Relaxed structures: Hf3ZrN4

In Hf3ZrN4, every Zr atom was replaced by Ti or Mo. Each began in the structure of Hf3ZrN4, and the atoms and the lattice relaxed within its symmetry.

Hf3ZrN4 (P-6m2), relaxed in r2SCAN:
{"group": "P-6m2", "cell": {"a": 3.154, "c": 10.888}, "sites": [["Hf", "1a", 0, 0, 0], ["Hf", "2h", "1/3", "2/3", 0.2493], ["N", "2i", "2/3", "1/3", 0.1243], ["N", "2i", "2/3", "1/3", 0.3723], ["Zr", "1b", 0, 0, 0.5]]}

Hf3TiN4 (P-6m2), relaxed in PBEsol:
{"group": "P-6m2", "cell": {"a": 3.081, "c": 10.629}, "sites": [["Hf", "1a", 0, 0, 0], ["Hf", "2h", "1/3", "2/3", 0.2561], ["N", "2i", "2/3", "1/3", 0.1276], ["N", "2i", "2/3", "1/3", 0.3821], ["Ti", "1b", 0, 0, 0.5]]}

Hf3TiN4 (P-6m2), relaxed in r2SCAN:
{"group": "P-6m2", "cell": {"a": 3.098, "c": 10.704}, "sites": [["Hf", "1a", 0, 0, 0], ["Hf", "2h", "1/3", "2/3", 0.2559], ["N", "2i", "2/3", "1/3", 0.1275], ["N", "2i", "2/3", "1/3", 0.3814], ["Ti", "1b", 0, 0, 0.5]]}

Hf3MoN4 (P-6m2), relaxed in r2SCAN:
{"group": "P-6m2", "cell": {"a": 3.069, "c": 10.979}, "sites": [["Hf", "1a", 0, 0, 0], ["Hf", "2h", "1/3", "2/3", 0.2489], ["Mo", "1b", 0, 0, 0.5], ["N", "2i", "2/3", "1/3", 0.1241], ["N", "2i", "2/3", "1/3", 0.3803]]}

Hf3MoN4 (P-6m2), held on the lattice of Hf3ZrN4, relaxed in PBEsol:
{"group": "P-6m2", "cell": {"a": 3.136, "c": 10.812}, "sites": [["Hf", "1a", 0, 0, 0], ["Hf", "2h", "1/3", "2/3", 0.2505], ["Mo", "1b", 0, 0, 0.5], ["N", "2i", "2/3", "1/3", 0.1252], ["N", "2i", "2/3", "1/3", 0.3801]]}

Hf3MoN4 (P-6m2), held on the lattice of Hf3ZrN4, relaxed in r2SCAN:
{"group": "P-6m2", "cell": {"a": 3.154, "c": 10.889}, "sites": [["Hf", "1a", 0, 0, 0], ["Hf", "2h", "1/3", "2/3", 0.2496], ["Mo", "1b", 0, 0, 0.5], ["N", "2i", "2/3", "1/3", 0.1244], ["N", "2i", "2/3", "1/3", 0.3795]]}
